Crystal record: PdPt2PTe (P21/m)

This crystal was derived from PdNi2AsTe (P21/m) by replacing Ni by Pt, then replacing As by P.

We optimised the atoms and lattice with plane-wave r2SCAN in VASP, keeping the symmetry. We then ran the hybrid HSE06 (VASP) on the result. For comparison we relaxed it with PBEsol (VASP) and the machine-learned potential PET-OMat-S.

Computing times, on virtual CPUs of a shared Intel Xeon server
Method | k-points | One run
r2SCAN (VASP) | 5×8×4 | not given
r2SCAN (GPAW) | 5×8×4 | 7.3 min on 8 CPUs
PBEsol (VASP) | 5×8×4 | not given
SCAN (VASP) | 5×8×4 | not given
rMS-RPBEl (VASP) | 5×8×4 | not given
HSE06 (VASP) | 6×8×4 | not given
PET-OMat-S | n/a | under 1 s on 1 CPU
One run is the wall time to compute the 10-atom cell from scratch, at fixed geometry with those k-points, plus any analysis of its bands, orbitals and charges, which differs between methods. HSE06 (VASP) takes its exact exchange from every second k-point along each axis.

The formation energy's elemental references include orthorhombic P. HSE06 tends to make a metal's bands too wide and its moments too large, so a GGA is often nearer to measurement. The density of states is a broadened average over interpolated bands, and can be 20% or more from the value at the Fermi level itself.

The crystal is monoclinic (P21/m). Its primitive cell in POSCAR format:
PdPt2PTe
1.0
6.1254 0 0.067
0 3.8577 0
-0.2104 0 7.7846
Pt P Pd Te
4 2 2 2
Direct
0.954 0.75 0.1169
0.046 0.25 0.8831
0.9733 0.75 0.6281
0.0267 0.25 0.3719
0.7722 0.75 0.3679
0.2278 0.25 0.6321
0.4028 0.75 0.3836
0.5972 0.25 0.6164
0.6535 0.75 0.8726
0.3465 0.25 0.1274

At 0 K, PET-OMat-S finds no imaginary vibration in a supercell of 40 atoms.

Property | Method and value
Formation energy (eV/atom) | r2SCAN gives −0.316, PBEsol gives −0.320, PET-OMat-S gives −0.308
Volume per atom (Å³) | r2SCAN gives 18.40, PBEsol gives 17.80, PET-OMat-S gives 18.55
Bulk modulus (GPa) | PET-OMat-S gives 107
Density of states at E_F (states/eV per atom) | r2SCAN gives 0.41, HSE06 gives 0.30, PBEsol gives 0.44

It has no band gap in r2SCAN, and the states at the Fermi level are mainly Pt d and Pd d. It has none in HSE06 either.